Relaxed structures: LaIrIn2

Films of LaIrIn2 with (010) faces were cut to different thicknesses. Each has the bulk's composition, and bare surfaces. The in-plane lattice was held at the bulk's, and all atoms relaxed.

LaIrIn2 (Cmcm), relaxed in r2SCAN:
{"group": "Cmcm", "cell": {"a": 4.435, "b": 10.285, "c": 8.203}, "sites": [["In", "8f", 0, 0.3501, 0.5507], ["Ir", "4c", 0, 0.2152, 0.25], ["La", "4c", 0, 0.0643, 0.75]]}

LaIrIn2 (Cmcm), relaxed in PBEsol:
{"group": "Cmcm", "cell": {"a": 4.379, "b": 10.171, "c": 8.144}, "sites": [["In", "8f", 0, 0.3523, 0.5505], ["Ir", "4c", 0, 0.2159, 0.25], ["La", "4c", 0, 0.0655, 0.75]]}

LaIrIn2 (Cmcm), relaxed in r2SCAN+SOC:
{"group": "Cmcm", "cell": {"a": 4.437, "b": 10.343, "c": 8.152}, "sites": [["In", "8f", 0, 0.3504, 0.551], ["Ir", "4c", 0, 0.215, 0.25], ["La", "4c", 0, 0.0652, 0.75]]}

The (010) surface of LaIrIn2 (Cmcm), 5.1 Å film, relaxed in r2SCAN:
8
Lattice="8.2014 0 0 0 4.4361 0 0 0 16.7531" pbc="T T F"
La 2.05 0 6.577
In 4.608 2.218 7.246
In 7.695 2.218 7.246
Ir 6.151 0 8.302
Ir 2.05 2.218 8.451
In 0.507 0 9.507
In 3.594 0 9.507
La 6.151 2.218 10.176

The (010) surface of LaIrIn2 (Cmcm), 5.1 Å film, relaxed in PBEsol:
8
Lattice="8.1443 0 0 0 4.3793 0 0 0 16.7531" pbc="T T F"
La 2.036 0 6.633
In 4.556 2.19 7.234
In 7.66 2.19 7.234
Ir 6.108 0 8.237
Ir 2.036 2.19 8.516
In 0.484 0 9.519
In 3.588 0 9.519
La 6.108 2.19 10.12

The (010) surface of LaIrIn2 (Cmcm), 5.1 Å film, relaxed in r2SCAN+SOC:
8
Lattice="8.1528 0 0 0 4.4368 0 0 0 16.7531" pbc="T T F"
La 2.038 0 6.581
In 4.576 2.218 7.243
In 7.653 2.218 7.243
Ir 6.115 0 8.273
Ir 2.038 2.218 8.48
In 0.499 0 9.51
In 3.577 0 9.51
La 6.115 2.218 10.172

The (010) surface of LaIrIn2 (Cmcm), 10.2 Å film, relaxed in r2SCAN:
16
Lattice="8.2014 0 0 0 4.4361 0 0 0 21.8386" pbc="T T F"
La 2.05 0 6.644
In 4.587 2.218 7.181
In 7.715 2.218 7.181
Ir 6.151 0 8.063
Ir 2.05 2.218 8.646
In 0.38 0 9.393
In 3.721 0 9.393
La 6.151 2.218 10.225
La 2.05 2.218 11.613
In 4.481 0 12.445
In 7.821 0 12.445
Ir 6.151 2.218 13.192
Ir 2.05 0 13.775
In 0.486 2.218 14.658
In 3.614 2.218 14.658
La 6.151 0 15.194

The (010) surface of LaIrIn2 (Cmcm), 10.2 Å film, relaxed in PBEsol:
16
Lattice="8.1443 0 0 0 4.3793 0 0 0 21.8386" pbc="T T F"
La 2.036 0 6.693
In 4.546 2.19 7.207
In 7.67 2.19 7.207
Ir 6.108 0 8.085
Ir 2.036 2.19 8.675
In 0.379 0 9.427
In 3.694 0 9.427
La 6.108 2.19 10.221
La 2.036 2.19 11.617
In 4.451 0 12.411
In 7.766 0 12.411
Ir 6.108 2.19 13.163
Ir 2.036 0 13.753
In 0.474 2.19 14.631
In 3.598 2.19 14.631
La 6.108 0 15.145

The (010) surface of LaIrIn2 (Cmcm), 10.2 Å film, relaxed in r2SCAN+SOC:
16
Lattice="8.1528 0 0 0 4.4368 0 0 0 21.8386" pbc="T T F"
La 2.038 0 6.624
In 4.565 2.218 7.176
In 7.664 2.218 7.176
Ir 6.115 0 8.039
Ir 2.038 2.218 8.619
In 0.383 0 9.389
In 3.693 0 9.389
La 6.115 2.218 10.223
La 2.038 2.218 11.615
In 4.46 0 12.449
In 7.769 0 12.449
Ir 6.115 2.218 13.219
Ir 2.038 0 13.8
In 0.489 2.218 14.663
In 3.588 2.218 14.663
La 6.115 0 15.214

The (010) surface of LaIrIn2 (Cmcm), 15.3 Å film, relaxed in r2SCAN:
24
Lattice="8.2014 0 0 0 4.4361 0 0 0 26.9241" pbc="T T F"
La 2.05 0 6.621
In 4.591 2.218 7.158
In 7.711 2.218 7.158
Ir 6.151 0 8.08
Ir 2.05 2.218 8.629
In 0.401 0 9.372
In 3.699 0 9.372
La 6.151 2.218 10.192
La 2.05 2.218 11.558
In 4.509 0 12.431
In 7.793 0 12.431
Ir 6.151 2.218 13.068
Ir 2.05 0 13.857
In 0.408 2.218 14.494
In 3.693 2.218 14.494
La 6.151 0 15.366
La 2.05 0 16.732
In 4.502 2.218 17.552
In 7.8 2.218 17.552
Ir 6.151 0 18.295
Ir 2.05 2.218 18.844
In 0.491 0 19.766
In 3.61 0 19.766
La 6.151 2.218 20.303

The (010) surface of LaIrIn2 (Cmcm), 15.3 Å film, relaxed in PBEsol:
24
Lattice="8.1443 0 0 0 4.3793 0 0 0 26.9241" pbc="T T F"
La 2.036 0 6.691
In 4.552 2.19 7.212
In 7.665 2.19 7.212
Ir 6.108 0 8.127
Ir 2.036 2.19 8.666
In 0.4 0 9.431
In 3.673 0 9.431
La 6.108 2.19 10.219
La 2.036 2.19 11.594
In 4.476 0 12.419
In 7.741 0 12.419
Ir 6.108 2.19 13.085
Ir 2.036 0 13.839
In 0.403 2.19 14.505
In 3.669 2.19 14.505
La 6.108 0 15.33
La 2.036 0 16.705
In 4.472 2.19 17.493
In 7.745 2.19 17.493
Ir 6.108 0 18.258
Ir 2.036 2.19 18.797
In 0.48 0 19.713
In 3.593 0 19.713
La 6.108 2.19 20.233

The (010) surface of LaIrIn2 (Cmcm), 15.3 Å film, relaxed in r2SCAN+SOC:
24
Lattice="8.1528 0 0 0 4.4368 0 0 0 26.9241" pbc="T T F"
La 2.038 0 6.588
In 4.567 2.218 7.14
In 7.662 2.218 7.14
Ir 6.115 0 8.044
Ir 2.038 2.218 8.594
In 0.402 0 9.357
In 3.674 0 9.357
La 6.115 2.218 10.182
La 2.038 2.218 11.557
In 4.483 0 12.425
In 7.746 0 12.425
Ir 6.115 2.218 13.068
Ir 2.038 0 13.856
In 0.407 2.218 14.499
In 3.67 2.218 14.499
La 6.115 0 15.367
La 2.038 0 16.742
In 4.479 2.218 17.567
In 7.751 2.218 17.567
Ir 6.115 0 18.33
Ir 2.038 2.218 18.88
In 0.491 0 19.784
In 3.585 0 19.784
La 6.115 2.218 20.336
